Relaxed structures: LiSbSe2

Sheets with different numbers of (001) layers were taken from layered LiSbSe2, stacked as in the bulk. Indices refer to the conventional cell of the ordered crystal (P4/nmm). Each sheet stands free in vacuum, and its atoms and in-plane lattice relaxed.

A sheet of LiSbSe2 (P4/nmm), 1 layer, relaxed in PBE+D3(BJ) (GPAW):
8
Lattice="3.9811 0 0 0 3.9811 0 0 0 21.5966" pbc="T T F"
Se 0.995 0 6.478
Sb 2.986 1.991 6.911
Li 0.995 0 9.305
Se 2.986 1.991 9.423
Se 0.995 0 12.173
Li 2.986 1.991 12.292
Sb 0.995 0 14.686
Se 2.986 1.991 15.119

A sheet of LiSbSe2 (P4/nmm), 2 layers, relaxed in PBE+D3(BJ) (GPAW):
16
Lattice="3.9821 0 0 0 3.9821 0 0 0 33.2457" pbc="T T F"
Se 0.996 0 6.505
Sb 2.987 1.991 6.933
Li 0.996 0 9.347
Se 2.987 1.991 9.445
Se 0.996 0 12.193
Li 2.987 1.991 12.268
Sb 0.996 0 14.719
Se 2.987 1.991 15.111
Se 0.996 0 18.135
Sb 2.987 1.991 18.526
Li 0.996 0 20.978
Se 2.987 1.991 21.052
Se 0.996 0 23.801
Li 2.987 1.991 23.899
Sb 0.996 0 26.313
Se 2.987 1.991 26.74
